Relaxed structures: CaGe2O5

Biaxial strain was applied to CaGe2O5 in the (001) plane. Positive strain is tensile. The atoms and the rest of the lattice relaxed, so that the only stress is the imposed one.

CaGe2O5 (P-1), -0.75% biaxial strain in the (001) plane, relaxed in HSE06 (VASP):
{"group": "P-1", "cell": {"a": 5.415, "b": 5.479, "c": 6.91, "alpha": 104.55, "beta": 102.53, "gamma": 106.39}, "sites": [["Ca", "2i", 0.3351, 0.6782, 0.2374], ["Ge", "1a", 0, 0, 0], ["Ge", "1b", 0, 0, 0.5], ["Ge", "2i", 0.3123, 0.6823, 0.7452], ["O", "2i", 0.0672, 0.9325, 0.2475], ["O", "2i", 0.0859, 0.6882, 0.8904], ["O", "2i", 0.2546, 0.3602, 0.5803], ["O", "2i", 0.3015, 0.8909, 0.5929], ["O", "2i", 0.3741, 0.2379, 0.0695]]}

CaGe2O5 (P-1), -0.75% biaxial strain in the (001) plane, relaxed in PBEsol (Quantum ESPRESSO):
{"group": "P-1", "cell": {"a": 5.376, "b": 5.51, "c": 6.902, "alpha": 105.21, "beta": 101.4, "gamma": 106.88}, "sites": [["Ca", "2i", 0.3425, 0.6824, 0.2262], ["Ge", "1a", 0, 0, 0], ["Ge", "1b", 0, 0, 0.5], ["Ge", "2i", 0.3107, 0.6799, 0.7407], ["O", "2i", 0.0702, 0.9277, 0.245], ["O", "2i", 0.0723, 0.68, 0.8829], ["O", "2i", 0.2658, 0.3564, 0.5792], ["O", "2i", 0.3018, 0.8858, 0.5859], ["O", "2i", 0.3816, 0.2341, 0.0601]]}

CaGe2O5 (P-1), -0.75% biaxial strain in the (001) plane, relaxed in r2SCAN (VASP):
{"group": "P-1", "cell": {"a": 5.39, "b": 5.509, "c": 6.901, "alpha": 105.0, "beta": 101.54, "gamma": 106.84}, "sites": [["Ca", "2i", 0.3409, 0.6813, 0.2284], ["Ge", "1a", 0, 0, 0], ["Ge", "1b", 0, 0, 0.5], ["Ge", "2i", 0.3108, 0.6803, 0.741], ["O", "2i", 0.0669, 0.9293, 0.2453], ["O", "2i", 0.0764, 0.6837, 0.8845], ["O", "2i", 0.2608, 0.3574, 0.579], ["O", "2i", 0.3003, 0.8867, 0.5874], ["O", "2i", 0.3801, 0.2341, 0.0639]]}

CaGe2O5 (P-1), -1.5% biaxial strain in the (001) plane, relaxed in HSE06 (VASP):
{"group": "P-1", "cell": {"a": 5.374, "b": 5.438, "c": 6.92, "alpha": 104.31, "beta": 102.23, "gamma": 106.39}, "sites": [["Ca", "2i", 0.3365, 0.6784, 0.2361], ["Ge", "1a", 0, 0, 0], ["Ge", "1b", 0, 0, 0.5], ["Ge", "2i", 0.3119, 0.6822, 0.7449], ["O", "2i", 0.0669, 0.9323, 0.2473], ["O", "2i", 0.0841, 0.6866, 0.8903], ["O", "2i", 0.2554, 0.361, 0.5787], ["O", "2i", 0.3024, 0.8915, 0.5922], ["O", "2i", 0.376, 0.2378, 0.0678]]}

CaGe2O5 (P-1), -1.5% biaxial strain in the (001) plane, relaxed in PBEsol (Quantum ESPRESSO):
{"group": "P-1", "cell": {"a": 5.335, "b": 5.469, "c": 6.914, "alpha": 104.94, "beta": 101.15, "gamma": 106.88}, "sites": [["Ca", "2i", 0.3439, 0.6827, 0.225], ["Ge", "1a", 0, 0, 0], ["Ge", "1b", 0, 0, 0.5], ["Ge", "2i", 0.3105, 0.6796, 0.7403], ["O", "2i", 0.0695, 0.9274, 0.2448], ["O", "2i", 0.0713, 0.6788, 0.8832], ["O", "2i", 0.2665, 0.3571, 0.5772], ["O", "2i", 0.3027, 0.8864, 0.5854], ["O", "2i", 0.3832, 0.2346, 0.0592]]}

CaGe2O5 (P-1), -1.5% biaxial strain in the (001) plane, relaxed in r2SCAN (VASP):
{"group": "P-1", "cell": {"a": 5.349, "b": 5.467, "c": 6.912, "alpha": 104.77, "beta": 101.26, "gamma": 106.84}, "sites": [["Ca", "2i", 0.3422, 0.6816, 0.2272], ["Ge", "1a", 0, 0, 0], ["Ge", "1b", 0, 0, 0.5], ["Ge", "2i", 0.3107, 0.68, 0.7405], ["O", "2i", 0.066, 0.9287, 0.2449], ["O", "2i", 0.0754, 0.6824, 0.8847], ["O", "2i", 0.2617, 0.3579, 0.577], ["O", "2i", 0.3012, 0.887, 0.5865], ["O", "2i", 0.3817, 0.2344, 0.063]]}

CaGe2O5 (P-1), -2.25% biaxial strain in the (001) plane, relaxed in HSE06 (VASP):
{"group": "P-1", "cell": {"a": 5.333, "b": 5.396, "c": 6.929, "alpha": 104.17, "beta": 101.86, "gamma": 106.39}, "sites": [["Ca", "2i", 0.3388, 0.6796, 0.2335], ["Ge", "1a", 0, 0, 0], ["Ge", "1b", 0, 0, 0.5], ["Ge", "2i", 0.311, 0.6815, 0.7441], ["O", "2i", 0.0659, 0.9317, 0.2466], ["O", "2i", 0.0812, 0.6844, 0.8894], ["O", "2i", 0.2568, 0.3608, 0.5774], ["O", "2i", 0.3027, 0.8907, 0.5905], ["O", "2i", 0.3788, 0.237, 0.066]]}

CaGe2O5 (P-1), -2.25% biaxial strain in the (001) plane, relaxed in PBEsol (Quantum ESPRESSO):
{"group": "P-1", "cell": {"a": 5.294, "b": 5.427, "c": 6.928, "alpha": 104.7, "beta": 100.91, "gamma": 106.88}, "sites": [["Ca", "2i", 0.3453, 0.6832, 0.2236], ["Ge", "1a", 0, 0, 0], ["Ge", "1b", 0, 0, 0.5], ["Ge", "2i", 0.31, 0.679, 0.7397], ["O", "2i", 0.0683, 0.9268, 0.2444], ["O", "2i", 0.0702, 0.6775, 0.8834], ["O", "2i", 0.2673, 0.3575, 0.5753], ["O", "2i", 0.3036, 0.8867, 0.5846], ["O", "2i", 0.3849, 0.235, 0.0587]]}

CaGe2O5 (P-1), -2.25% biaxial strain in the (001) plane, relaxed in r2SCAN (VASP):
{"group": "P-1", "cell": {"a": 5.308, "b": 5.425, "c": 6.926, "alpha": 104.52, "beta": 101.0, "gamma": 106.84}, "sites": [["Ca", "2i", 0.3436, 0.6822, 0.2258], ["Ge", "1a", 0, 0, 0], ["Ge", "1b", 0, 0, 0.5], ["Ge", "2i", 0.3103, 0.6792, 0.7398], ["O", "2i", 0.0646, 0.928, 0.2445], ["O", "2i", 0.0743, 0.6811, 0.8848], ["O", "2i", 0.2626, 0.3582, 0.5749], ["O", "2i", 0.3019, 0.8871, 0.5856], ["O", "2i", 0.3833, 0.2348, 0.0625]]}

CaGe2O5 (P-1), -2.25% biaxial strain in the (001) plane, other dimensions held, relaxed in HSE06 (VASP):
{"group": "P-1", "cell": {"a": 5.334, "b": 5.396, "c": 6.878, "alpha": 104.45, "beta": 102.62, "gamma": 106.39}, "sites": [["Ca", "2i", 0.3379, 0.6775, 0.2353], ["Ge", "1a", 0, 0, 0], ["Ge", "1b", 0, 0, 0.5], ["Ge", "2i", 0.3108, 0.6827, 0.7446], ["O", "2i", 0.0673, 0.9308, 0.2471], ["O", "2i", 0.0817, 0.6843, 0.889], ["O", "2i", 0.2547, 0.3615, 0.5749], ["O", "2i", 0.3045, 0.8935, 0.5925], ["O", "2i", 0.3765, 0.2368, 0.0643]]}

CaGe2O5 (P-1), -2.25% biaxial strain in the (001) plane, other dimensions held, relaxed in PBEsol (Quantum ESPRESSO):
{"group": "P-1", "cell": {"a": 5.294, "b": 5.427, "c": 6.866, "alpha": 105.14, "beta": 101.44, "gamma": 106.88}, "sites": [["Ca", "2i", 0.3456, 0.6822, 0.2229], ["Ge", "1a", 0, 0, 0], ["Ge", "1b", 0, 0, 0.5], ["Ge", "2i", 0.3092, 0.6793, 0.7389], ["O", "2i", 0.068, 0.9241, 0.2437], ["O", "2i", 0.0683, 0.6763, 0.8808], ["O", "2i", 0.2669, 0.3568, 0.5729], ["O", "2i", 0.3043, 0.8873, 0.5845], ["O", "2i", 0.3842, 0.2334, 0.0567]]}

CaGe2O5 (P-1), -2.25% biaxial strain in the (001) plane, other dimensions held, relaxed in r2SCAN (VASP):
{"group": "P-1", "cell": {"a": 5.308, "b": 5.425, "c": 6.867, "alpha": 104.94, "beta": 101.59, "gamma": 106.84}, "sites": [["Ca", "2i", 0.3437, 0.6812, 0.2254], ["Ge", "1a", 0, 0, 0], ["Ge", "1b", 0, 0, 0.5], ["Ge", "2i", 0.3096, 0.6798, 0.7396], ["O", "2i", 0.0652, 0.9261, 0.2441], ["O", "2i", 0.0727, 0.68, 0.8826], ["O", "2i", 0.2621, 0.3577, 0.5732], ["O", "2i", 0.3027, 0.8878, 0.5859], ["O", "2i", 0.3823, 0.2333, 0.0602]]}
